Relaxed structures: CdZn4S3Te2

Films of CdZn4S3Te2 with (11-20) faces were cut to different thicknesses. Each has the bulk's composition, and bare surfaces. Indices refer to the conventional cell of the ordered crystal (R3m). The in-plane lattice was held at the bulk's, and all atoms relaxed.

The (11-20) surface of CdZn4S3Te2 (R3m), 4.1 Å film, relaxed in PBE (VASP):
20
Lattice="17.0702 -0.0005 0 -0.9996 7.0853 0 0 0 15.0654" pbc="T T F"
Te 5.72 2.023 6.07
Te 15.23 5.591 6.126
S 1.725 3.756 6.33
S 12.232 2.856 6.61
S 9.318 0.355 6.667
Zn -0.408 3.667 7.147
Cd 3.167 1.896 7.173
Zn 12.958 4.947 7.208
Zn 7.133 0.237 7.329
Zn 10.095 2.421 7.255
Zn 6.633 3.779 7.736
Zn 9.596 5.963 7.811
Zn 0.092 0.125 7.918
Zn 13.458 1.404 7.858
Cd 2.667 5.438 7.892
S 8.818 3.898 8.398
S 11.732 6.399 8.456
S 2.224 0.213 8.736
Te 15.73 2.048 8.94
Te 5.22 5.566 8.995

The (11-20) surface of CdZn4S3Te2 (R3m), 6.2 Å film, relaxed in PBE (VASP):
30
Lattice="17.0702 -0.0005 0 -0.9996 7.0853 0 0 0 17.1308" pbc="T T F"
Te 5.857 2.2 6.148
Te 15.187 5.844 6.199
S 1.833 3.943 6.323
S 9.51 0.145 6.606
S 12.264 2.829 6.582
Cd 3.172 1.887 6.833
Zn -0.38 3.821 6.785
Zn 7.256 0.182 6.898
Zn 12.872 4.993 7.041
Zn 10.112 2.308 7.075
S 2.228 0.268 8.565
Zn 13.096 1.819 8.565
Te 15.744 2.148 8.565
Zn 6.561 3.174 8.565
S 8.914 3.69 8.565
Cd 2.42 5.067 8.565
Te 5.257 5.519 8.565
Zn 9.331 6.154 8.565
S 11.729 6.409 8.565
Zn 15.933 6.864 8.565
Zn 10.112 2.308 10.056
Zn 12.872 4.993 10.09
Zn 7.256 0.182 10.233
Cd 3.172 1.887 10.298
Zn -0.38 3.821 10.346
S 9.51 0.145 10.525
S 12.264 2.829 10.549
S 1.833 3.943 10.808
Te 15.187 5.844 10.931
Te 5.857 2.2 10.983

The (11-20) surface of CdZn4S3Te2 (R3m), 8.3 Å film, relaxed in PBE (VASP):
40
Lattice="17.0702 -0.0005 0 -0.9996 7.0853 0 0 0 19.1962" pbc="T T F"
Te 5.883 2.178 5.996
Te 15.161 5.792 6.096
S 1.81 3.906 6.27
S 9.498 0.213 6.709
S 12.288 2.857 6.678
Zn -0.394 3.82 6.823
Cd 3.248 1.936 6.884
Zn 7.243 0.245 7.019
Zn 10.158 2.343 7.245
Zn 12.916 5.009 7.182
Zn 6.608 3.274 8.307
Zn 16.044 6.944 8.306
Cd 2.446 5.102 8.409
Zn 9.351 6.142 8.548
S 2.291 0.302 8.559
Zn 13.14 1.769 8.561
Te 15.784 2.154 8.619
S 8.932 3.723 8.635
Te 5.27 5.548 8.642
S 11.731 6.412 8.646
S 9.432 0.18 10.561
Te 5.769 2.005 10.554
Zn 9.851 2.599 10.648
S 12.231 2.87 10.55
S 1.791 3.845 10.637
Zn 12.64 5.312 10.635
Te 15.284 5.697 10.577
Cd 2.946 1.559 10.787
Zn 16.544 3.401 10.891
Zn 6.108 6.816 10.89
Zn 13.416 1.467 12.014
Zn 9.659 5.885 11.951
Zn 6.743 3.788 12.178
Cd 2.749 5.479 12.312
Zn 0.106 0.277 12.373
S 8.999 3.755 12.487
S 11.788 6.399 12.519
S 2.31 0.363 12.926
Te 15.66 2.249 13.1
Te 5.383 5.721 13.2
